Relaxed structures: InN

The amount of Pb in InN was varied, by putting it in place of one In atom in cells of 36, 16 and 8 atoms. In each cell the atoms and the lattice relaxed.

Pb substituting for In in InN (P63mc), 5.56% Pb, relaxed in PBE:
{"group": "R3m", "cell": {"a": 10.778, "c": 17.454}, "sites": [["In", "3a", 0, 0, 0.6118], ["In", "3a", 0, 0, 0.9444], ["In", "9b", 0.1085, 0.5543, 0.1124], ["In", "9b", 0.1103, 0.5552, 0.7762], ["In", "9b", 0.111, 0.2219, 0.7782], ["In", "18c", 0.0024, 0.334, 0.6118], ["N", "3a", 0, 0, 0.0708], ["N", "3a", 0, 0, 0.4073], ["N", "3a", 0, 0, 0.7377], ["N", "9b", 0.1057, 0.5528, 0.9028], ["N", "9b", 0.1109, 0.2218, 0.5711], ["N", "9b", 0.111, 0.5555, 0.571], ["N", "18c", 0.0005, 0.3337, 0.4041], ["Pb", "3a", 0, 0, 0.2779]]}

Pb substituting for In in InN (P63mc), 12.5% Pb, relaxed in PBE:
16
Lattice="-3.6083 0.0001 -5.858 3.6083 0.0001 -5.858 3.6083 -6.252 0.0001" pbc="T T T"
N 3.56 -4.135 -9.517
N 1.804 -1.106 -9.543
In 1.804 -5.217 -8.779
In 0.001 -2.078 -8.772
N 1.804 -5.208 -6.57
N 0.011 -2.079 -6.574
N 3.598 -2.079 -6.574
N 5.412 -5.218 -6.485
In 0.009 -4.152 -5.86
In 3.599 -4.152 -5.86
In -1.804 -1.051 -5.888
In 1.804 -1.061 -5.82
N 3.657 -4.135 -3.659
N 1.804 -1.048 -3.616
Pb 1.804 -5.219 -2.92
In -0.001 -2.078 -2.914

Pb substituting for In in InN (P63mc), 25% Pb, spin-polarized, relaxed in PBE:
8
Lattice="3.6321 0 0 -1.8161 3.1455 0 0 0 11.9208" pbc="T T T"
N 0 2.097 2.099
Pb 1.816 1.049 3.017
N 1.816 1.049 5.4
In 0 2.097 6.08
N 0 2.097 8.272
In 1.816 1.049 8.938
N 1.816 1.049 11.136
In 0 2.097 11.8
